Tetragonal K2CsSbO4 from first principles

K2CsSbO4 was derived from K2NaSbO4 (I-4) by replacing Na by Cs.

We optimised the atoms and lattice with plane-wave r2SCAN in our DFT code, keeping the symmetry. We then ran the hybrid DSH (our DFT code) on the result. For comparison we relaxed it with PBEsol (our DFT code).

Computing times, on virtual CPUs of a shared AMD EPYC server
Method | k-points | One run
r2SCAN (our DFT code) | 5×5×5 | 38 s on 1 CPU
r2SCAN (VASP) | 5×5×5 | not given
PBEsol (our DFT code) | 5×5×5 | 24 s on 1 CPU
r2SCAN+D3(BJ) (our DFT code) | 5×5×5 | 27 s on 1 CPU
DSH (our DFT code) | 3×3×3 | 61 s on 1 CPU
One run is the wall time to compute the 8-atom cell from scratch, at fixed geometry with those k-points, plus any analysis of its bands, orbitals and charges, which differs between methods. One run of DSH (our DFT code) leaves out the run for its permittivity.

The cell's proportions changed by 26% as it relaxed. A machine-learned potential finds that this structure, once disturbed, distorts and gains at least 35 meV per atom. Spin-orbit coupling is left out of the properties listed below, though the crystal holds Sb. DSH is the doubly screened hybrid on PBE, with full exact exchange at short range, a share 1/ε∞ at long range, and a range that follows from the valence electrons' density. By the cell's electronic permittivity in r2SCAN, 1/ε∞ is 38.2%.

The crystal is tetragonal (I-4). Its primitive cell in extended XYZ format, in Å:
8
Lattice="-3.5364 3.5364 3.5933 3.5364 -3.5364 3.5933 3.5364 3.5364 -3.5933" pbc="T T T"
O -1.201 2.598 2.913
O 0.938 2.335 0.68
O 4.737 0.938 -0.68
O 2.598 1.201 4.274
Cs 0 0 3.593
K 0 0 0
K 3.536 0 1.797
Sb 0 3.536 1.797

Property | r2SCAN | DSH | PBEsol
Band gap (eV) | 3.26 | 6.88 | 2.61
Formation energy (eV/atom) | −1.652 | n/a | −1.538
Volume per atom (Å³) | 22.47 | n/a | 22.18
Harmonic-mean electron mass (m_e) | 0.476 | n/a | 0.464
Long-wavelength refractive index | n/a | n/a | 1.68

In r2SCAN the gap is indirect; the valence edge is mainly O p. Local-orbital LDA in the program SIESTA disagrees on the volume per atom, giving 20.51 Å³. SOGGA11 in the program VASP has no result, as it relaxes the parent to another structure. The hybrid HSE06 in our DFT code has no result, as it relaxes the parent to another structure.

At 0 K, r2SCAN finds a vibration that is very soft or unstable.